Relaxed structures: Hg3Zn2S5

In Hg3Zn2S5, a fraction x of the Hg atoms was replaced by Cd. Every composition used one cell of 10 atoms with 3 of these sites, and the atoms and the lattice relaxed.

CdHg2Zn2S5 (Cm), relaxed in PBEsol (VASP):
{"group": "Cm", "cell": {"a": 13.302, "b": 3.981, "c": 9.809, "beta": 119.34}, "sites": [["Cd", "2a", 0.2019, 0, 0.8008], ["Hg", "2a", 0.1022, 0.5, 0.393], ["Hg", "2a", 0.2994, 0.5, 0.2109], ["S", "2a", 0.0898, 0.5, 0.6436], ["S", "2a", 0.1867, 0, 0.0466], ["S", "2a", 0.3164, 0.5, 0.4792], ["S", "2a", 0.4075, 0, 0.8517], ["S", "2a", 0.4952, 0.5, 0.2243], ["Zn", "2a", 0.4053, 0, 0.6119], ["Zn", "2a", 0.4957, 0.5, 0.9879]]}

CdHg2Zn2S5 (Cm), relaxed in r2SCAN (VASP):
{"group": "Cm", "cell": {"a": 13.405, "b": 4.003, "c": 9.887, "beta": 119.33}, "sites": [["Cd", "2a", 0.2975, 0.5, 0.1993], ["Hg", "2a", 0.201, 0, 0.7878], ["Hg", "2a", 0.3987, 0, 0.6077], ["S", "2a", 0.0055, 0, 0.7771], ["S", "2a", 0.0918, 0.5, 0.1484], ["S", "2a", 0.1837, 0, 0.5199], ["S", "2a", 0.3134, 0.5, 0.9538], ["S", "2a", 0.4106, 0, 0.3566], ["Zn", "2a", 0.0034, 0, 0.0115], ["Zn", "2a", 0.0944, 0.5, 0.3879]]}

Cd2HgZn2S5 (Cm), relaxed in HSE06 (VASP):
{"group": "Cm", "cell": {"a": 13.41, "b": 4.017, "c": 9.894, "beta": 119.37}, "sites": [["Cd", "2a", 0.2016, 0, 0.8012], ["Cd", "2a", 0.2988, 0.5, 0.2081], ["Hg", "2a", 0.1021, 0.5, 0.3936], ["S", "2a", 0.0901, 0.5, 0.644], ["S", "2a", 0.189, 0, 0.0494], ["S", "2a", 0.3149, 0.5, 0.4753], ["S", "2a", 0.4076, 0, 0.8519], ["S", "2a", 0.4948, 0.5, 0.226], ["Zn", "2a", 0.4042, 0, 0.6109], ["Zn", "2a", 0.4969, 0.5, 0.9897]]}

Cd2HgZn2S5 (Cm), relaxed in PBEsol (VASP):
{"group": "Cm", "cell": {"a": 13.275, "b": 3.974, "c": 9.793, "beta": 119.35}, "sites": [["Cd", "2a", 0.2022, 0, 0.8021], ["Cd", "2a", 0.2987, 0.5, 0.2089], ["Hg", "2a", 0.1024, 0.5, 0.3931], ["S", "2a", 0.09, 0.5, 0.6441], ["S", "2a", 0.1882, 0, 0.0494], ["S", "2a", 0.3162, 0.5, 0.4771], ["S", "2a", 0.4079, 0, 0.8518], ["S", "2a", 0.4937, 0.5, 0.2238], ["Zn", "2a", 0.4046, 0, 0.6114], ["Zn", "2a", 0.4962, 0.5, 0.9885]]}

Cd2HgZn2S5 (Cm), relaxed in r2SCAN (VASP):
{"group": "Cm", "cell": {"a": 13.381, "b": 3.998, "c": 9.867, "beta": 119.33}, "sites": [["Cd", "2a", 0.2016, 0, 0.7908], ["Cd", "2a", 0.2975, 0.5, 0.1981], ["Hg", "2a", 0.3977, 0, 0.6073], ["S", "2a", 0.0069, 0, 0.7772], ["S", "2a", 0.0917, 0.5, 0.1482], ["S", "2a", 0.1837, 0, 0.5223], ["S", "2a", 0.3122, 0.5, 0.9508], ["S", "2a", 0.4105, 0, 0.3562], ["Zn", "2a", 0.0032, 0, 0.011], ["Zn", "2a", 0.095, 0.5, 0.3882]]}

Cd3Zn2S5 (Cm), relaxed in HSE06 (VASP):
{"group": "Cm", "cell": {"a": 13.398, "b": 4.011, "c": 9.883, "beta": 119.39}, "sites": [["Cd", "2a", 0.2001, 0, 0.7914], ["Cd", "2a", 0.2987, 0.5, 0.1991], ["Cd", "2a", 0.3986, 0, 0.6066], ["S", "2a", 0.0037, 0, 0.7721], ["S", "2a", 0.0925, 0.5, 0.1481], ["S", "2a", 0.1864, 0, 0.5252], ["S", "2a", 0.3108, 0.5, 0.9506], ["S", "2a", 0.4102, 0, 0.3577], ["Zn", "2a", 0.0031, 0, 0.0097], ["Zn", "2a", 0.0959, 0.5, 0.3895]]}

Cd3Zn2S5 (Cm), relaxed in PBEsol (VASP):
{"group": "Cm", "cell": {"a": 13.256, "b": 3.966, "c": 9.778, "beta": 119.38}, "sites": [["Cd", "2a", 0.1015, 0.5, 0.393], ["Cd", "2a", 0.2018, 0, 0.8013], ["Cd", "2a", 0.3, 0.5, 0.2096], ["S", "2a", 0.0892, 0.5, 0.6419], ["S", "2a", 0.1886, 0, 0.0493], ["S", "2a", 0.3143, 0.5, 0.4763], ["S", "2a", 0.408, 0, 0.852], ["S", "2a", 0.4958, 0.5, 0.2264], ["Zn", "2a", 0.4042, 0, 0.6108], ["Zn", "2a", 0.4966, 0.5, 0.9894]]}

Cd3Zn2S5 (Cm), relaxed in r2SCAN (VASP):
{"group": "Cm", "cell": {"a": 13.361, "b": 3.992, "c": 9.853, "beta": 119.39}, "sites": [["Cd", "2a", 0.1013, 0.5, 0.3927], ["Cd", "2a", 0.202, 0, 0.8013], ["Cd", "2a", 0.2999, 0.5, 0.2099], ["S", "2a", 0.0889, 0.5, 0.6415], ["S", "2a", 0.1883, 0, 0.0492], ["S", "2a", 0.3144, 0.5, 0.477], ["S", "2a", 0.4083, 0, 0.852], ["S", "2a", 0.4954, 0.5, 0.2256], ["Zn", "2a", 0.4046, 0, 0.6113], ["Zn", "2a", 0.4969, 0.5, 0.9896]]}
